Computed properties of Pb7S2Se5 (R-3m)

Pb7S2Se5 was derived from Ge7S2Se5 (R-3m; itself made from GeSe by substitution) by replacing Ge by Pb.

VASP relaxed the cell in PBE, with PBE PAW potentials (S, Se, Pb_d), a 500 eV cutoff, Gaussian smearing of 0.1 eV. That geometry also served for the hybrid HSE06 (VASP). A copy was also relaxed with the machine-learned potential MACE-MPA-0.

Computing times, on virtual CPUs of a shared server
Method | k-points | One run
PBE (VASP) | 6×6×6 | 3.4 min on 8 CPUs
HSE06 (VASP) | 3×3×3 | 8.3 min on 6 CPUs
MACE-MPA-0 | n/a | 2.2 s on 1 CPU
One run is the wall time to compute the 14-atom cell from scratch, at fixed geometry with those k-points, plus any analysis of its bands, orbitals and charges, which differs between methods.

The HSE06 k-mesh misses a band edge, which was reached by a step of 0.08 eV along the PBE bands. Spin-orbit coupling is left out of the properties listed below, though the crystal holds Pb. The formation energy's elemental references include the S8 molecule.

The crystal is trigonal, R-3m (No. 166, hexagonal axes), with a = 4.352 Å, c = 74.644 Å. Its sites are S 6c (0, 0, 0.2864); Pb 6c (0, 0, 0.2153), 6c (0, 0, 0.0694), 6c (0, 0, 0.3577), 3b (0, 0, 1/2); Se 6c (0, 0, 0.4271), 3a (0, 0, 0), 6c (0, 0, 0.1424).

Property | Method and value
Band gap (eV) | PBE gives 0.44, HSE06 gives 0.89
Formation energy (eV/atom) | PBE gives −0.561, MACE-MPA-0 gives −0.565
Volume per atom (Å³) | PBE gives 29.16, MACE-MPA-0 gives 29.36
Bulk modulus (GPa) | MACE-MPA-0 gives 45

In PBE the gap is direct; the valence edge is mainly Se p and Pb s; the conduction edge is mainly Pb p.

At 0 K, MACE-MPA-0 finds no imaginary vibration in a supercell of 56 atoms.